Relaxed structures: Mg6Sn5Bi

Films of Mg6Sn5Bi with (001) faces were cut to different thicknesses. Each has the bulk's composition, and bare surfaces. Indices refer to the conventional cell of the ordered crystal (Immm). On the tetragonal axes of the simpler crystal in which Sn and Bi aren't told apart, (001) is of the type {110}. The in-plane lattice was held at the bulk's, and all atoms relaxed.

Mg6Sn5Bi (Immm), relaxed in PBEsol:
{"group": "Immm", "cell": {"a": 4.672, "b": 8.421, "c": 14.485}, "sites": [["Bi", "2c", 0, 0, 0.5], ["Mg", "4g", 0, 0.2446, 0], ["Mg", "8l", 0, 0.2513, 0.332], ["Sn", "2b", 0, 0.5, 0.5], ["Sn", "4i", 0, 0, 0.1657], ["Sn", "4j", 0, 0.5, 0.1715]]}

Mg6Sn5Bi (Immm), relaxed in r2SCAN+D3(BJ):
{"group": "Immm", "cell": {"a": 4.575, "b": 8.447, "c": 14.578}, "sites": [["Bi", "2c", 0, 0, 0.5], ["Mg", "4g", 0, 0.2466, 0], ["Mg", "8l", 0, 0.2495, 0.3322], ["Sn", "2b", 0, 0.5, 0.5], ["Sn", "4i", 0, 0, 0.1629], ["Sn", "4j", 0, 0.5, 0.1758]]}

The (001) surface of Mg6Sn5Bi (Immm), 7.2 Å film, relaxed in r2SCAN:
12
Lattice="4.6672 0 0 0 8.4914 0 0 0 17.9658" pbc="T T F"
Sn 2.334 0 6.545
Sn 2.334 4.246 6.542
Mg 0 2.18 6.587
Mg 0 6.311 6.587
Bi 0 0 8.983
Mg 2.334 2.202 8.983
Sn 0 4.246 8.983
Mg 2.334 6.29 8.983
Sn 2.334 0 11.42
Mg 0 2.18 11.379
Sn 2.334 4.246 11.423
Mg 0 6.311 11.379

The (001) surface of Mg6Sn5Bi (Immm), 7.2 Å film, relaxed in PBEsol:
12
Lattice="4.6707 0 0 0 8.421 0 0 0 17.9658" pbc="T T F"
Sn 2.335 0 6.572
Mg 0 2.156 6.571
Sn 2.335 4.21 6.573
Mg 0 6.265 6.571
Bi 0 0 8.983
Mg 2.335 2.174 8.983
Sn 0 4.21 8.983
Mg 2.335 6.247 8.983
Sn 2.335 0 11.394
Mg 0 2.156 11.395
Sn 2.335 4.21 11.392
Mg 0 6.265 11.395

The (001) surface of Mg6Sn5Bi (Immm), 7.2 Å film, relaxed in r2SCAN+D3(BJ):
12
Lattice="4.6209 0 0 0 8.4352 0 0 0 17.9658" pbc="T T F"
Sn 2.31 0 6.54
Sn 2.31 4.218 6.541
Mg 0 2.164 6.58
Mg 0 6.272 6.58
Bi 0 0 8.983
Mg 2.31 2.187 8.983
Sn 0 4.218 8.983
Mg 2.31 6.248 8.983
Sn 2.31 0 11.426
Mg 0 2.164 11.386
Sn 2.31 4.218 11.425
Mg 0 6.272 11.386

The (001) surface of Mg6Sn5Bi (Immm), 14.5 Å film, relaxed in r2SCAN (doubtful: the cells may differ in a second way, such as a distortion that only some of them made, so their differences needn't come from the stated change):
24
Lattice="4.6672 0 0 0 8.4914 0 0 0 25.2108" pbc="T T F"
Sn 2.334 4.246 6.416
Sn 2.334 0 6.549
Mg 0 1.965 6.48
Mg 0 6.526 6.48
Sn 0 4.246 8.577
Mg 2.334 2.188 8.833
Mg 2.334 6.303 8.833
Bi 0 0 9.157
Sn 2.334 4.246 11.133
Mg 0 2.096 11.368
Mg 0 6.396 11.368
Sn 2.334 0 11.803
Sn 0 4.246 13.408
Mg 2.334 2.15 13.843
Mg 2.334 6.341 13.843
Sn 0 0 14.077
Bi 2.334 4.246 16.054
Mg 0 2.057 16.378
Mg 0 6.434 16.378
Sn 2.334 0 16.634
Mg 2.334 2.28 18.731
Sn 0 4.246 18.662
Mg 2.334 6.211 18.731
Sn 0 0 18.795

The (001) surface of Mg6Sn5Bi (Immm), 14.5 Å film, relaxed in PBEsol:
24
Lattice="4.6707 0 0 0 8.421 0 0 0 25.2108" pbc="T T F"
Sn 2.335 0 6.625
Mg 0 2.104 6.578
Mg 0 6.317 6.578
Sn 2.335 4.21 6.661
Sn 0 4.21 8.949
Bi 0 0 9.046
Mg 2.335 2.163 9.002
Mg 2.335 6.258 9.002
Mg 0 2.115 11.407
Sn 2.335 4.21 11.399
Mg 0 6.306 11.407
Sn 2.335 0 11.534
Sn 0 4.21 13.677
Sn 0 0 13.812
Mg 2.335 2.095 13.803
Mg 2.335 6.326 13.803
Mg 0 2.047 16.209
Bi 2.335 4.21 16.165
Mg 0 6.374 16.209
Sn 2.335 0 16.262
Sn 0 0 18.55
Mg 2.335 2.107 18.633
Sn 0 4.21 18.586
Mg 2.335 6.314 18.633

The (001) surface of Mg6Sn5Bi (Immm), 14.5 Å film, relaxed in r2SCAN+D3(BJ) (doubtful: the cells may differ in a second way, such as a distortion that only some of them made, so their differences needn't come from the stated change):
24
Lattice="4.6209 0 0 0 8.4352 0 0 0 25.2108" pbc="T T F"
Mg 0 2.031 6.549
Sn 2.31 4.218 6.544
Mg 0 6.404 6.549
Sn 2.31 0 6.573
Sn 0 4.218 8.788
Mg 2.31 2.161 8.928
Mg 2.31 6.274 8.928
Bi 0 0 9.124
Sn 2.31 4.218 11.261
Mg 0 2.106 11.395
Mg 0 6.329 11.395
Sn 2.31 0 11.667
Sn 0 4.218 13.544
Mg 2.31 2.111 13.816
Mg 2.31 6.324 13.816
Sn 0 0 13.95
Bi 2.31 4.218 16.087
Mg 0 2.057 16.283
Mg 0 6.378 16.283
Sn 2.31 0 16.423
Sn 0 4.218 18.638
Sn 0 0 18.667
Mg 2.31 2.186 18.661
Mg 2.31 6.249 18.661

The (001) surface of Mg6Sn5Bi (Immm), 21.7 Å film, relaxed in r2SCAN:
36
Lattice="4.6672 0 0 0 8.4914 0 0 0 32.4559" pbc="T T F"
Sn 2.334 0 6.568
Mg 0 2.099 6.554
Sn 2.334 4.246 6.573
Mg 0 6.392 6.554
Mg 2.334 2.18 8.939
Sn 0 4.246 8.859
Mg 2.334 6.311 8.939
Bi 0 0 9.022
Mg 0 2.131 11.375
Sn 2.334 4.246 11.352
Mg 0 6.361 11.375
Sn 2.334 0 11.505
Sn 0 4.246 13.624
Mg 2.334 2.117 13.776
Mg 2.334 6.375 13.776
Sn 0 0 13.871
Sn 2.334 0 16.228
Mg 0 2.117 16.228
Bi 2.334 4.246 16.228
Mg 0 6.374 16.228
Sn 0 0 18.585
Mg 2.334 2.117 18.68
Mg 2.334 6.375 18.68
Sn 0 4.246 18.831
Sn 2.334 0 20.95
Mg 0 2.131 21.081
Sn 2.334 4.246 21.104
Mg 0 6.361 21.081
Bi 0 0 23.434
Mg 2.334 2.18 23.516
Mg 2.334 6.311 23.516
Sn 0 4.246 23.596
Sn 2.334 0 25.887
Mg 0 2.099 25.902
Sn 2.334 4.246 25.883
Mg 0 6.392 25.902

The (001) surface of Mg6Sn5Bi (Immm), 21.7 Å film, relaxed in PBEsol:
36
Lattice="4.6707 0 0 0 8.421 0 0 0 32.4559" pbc="T T F"
Sn 2.335 0 6.631
Mg 0 2.127 6.596
Mg 0 6.294 6.596
Sn 2.335 4.21 6.674
Bi 0 0 9.024
Mg 2.335 2.156 9.018
Sn 0 4.21 8.988
Mg 2.335 6.265 9.018
Mg 0 2.114 11.414
Sn 2.335 4.21 11.431
Mg 0 6.307 11.414
Sn 2.335 0 11.481
Sn 0 4.21 13.712
Mg 2.335 2.086 13.791
Mg 2.335 6.335 13.791
Sn 0 0 13.852
Sn 2.335 0 16.228
Mg 0 2.075 16.228
Bi 2.335 4.21 16.228
Mg 0 6.346 16.228
Sn 0 0 18.604
Mg 2.335 2.086 18.664
Sn 0 4.21 18.744
Mg 2.335 6.335 18.664
Sn 2.335 0 20.975
Mg 0 2.114 21.042
Sn 2.335 4.21 21.025
Mg 0 6.307 21.042
Bi 0 0 23.432
Mg 2.335 2.156 23.438
Mg 2.335 6.265 23.438
Sn 0 4.21 23.468
Sn 2.335 0 25.825
Sn 2.335 4.21 25.782
Mg 0 2.127 25.86
Mg 0 6.294 25.86

The (001) surface of Mg6Sn5Bi (Immm), 21.7 Å film, relaxed in r2SCAN+D3(BJ):
36
Lattice="4.6209 0 0 0 8.4352 0 0 0 32.4559" pbc="T T F"
Sn 2.31 0 6.598
Mg 0 2.086 6.59
Sn 2.31 4.218 6.61
Mg 0 6.35 6.59
Sn 0 4.218 8.905
Mg 2.31 2.161 8.983
Mg 2.31 6.274 8.983
Bi 0 0 9.058
Mg 0 2.116 11.407
Sn 2.31 4.218 11.376
Mg 0 6.32 11.407
Sn 2.31 0 11.531
Sn 0 4.218 13.649
Mg 2.31 2.103 13.792
Mg 2.31 6.332 13.792
Sn 0 0 13.881
Sn 2.31 0 16.228
Mg 0 2.098 16.228
Bi 2.31 4.218 16.228
Mg 0 6.337 16.228
Sn 0 0 18.575
Mg 2.31 2.103 18.663
Mg 2.31 6.332 18.663
Sn 0 4.218 18.807
Sn 2.31 0 20.925
Mg 0 2.116 21.049
Mg 0 6.32 21.049
Sn 2.31 4.218 21.08
Bi 0 0 23.398
Mg 2.31 2.161 23.473
Mg 2.31 6.274 23.473
Sn 0 4.218 23.551
Sn 2.31 4.218 25.846
Sn 2.31 0 25.858
Mg 0 2.086 25.866
Mg 0 6.35 25.866
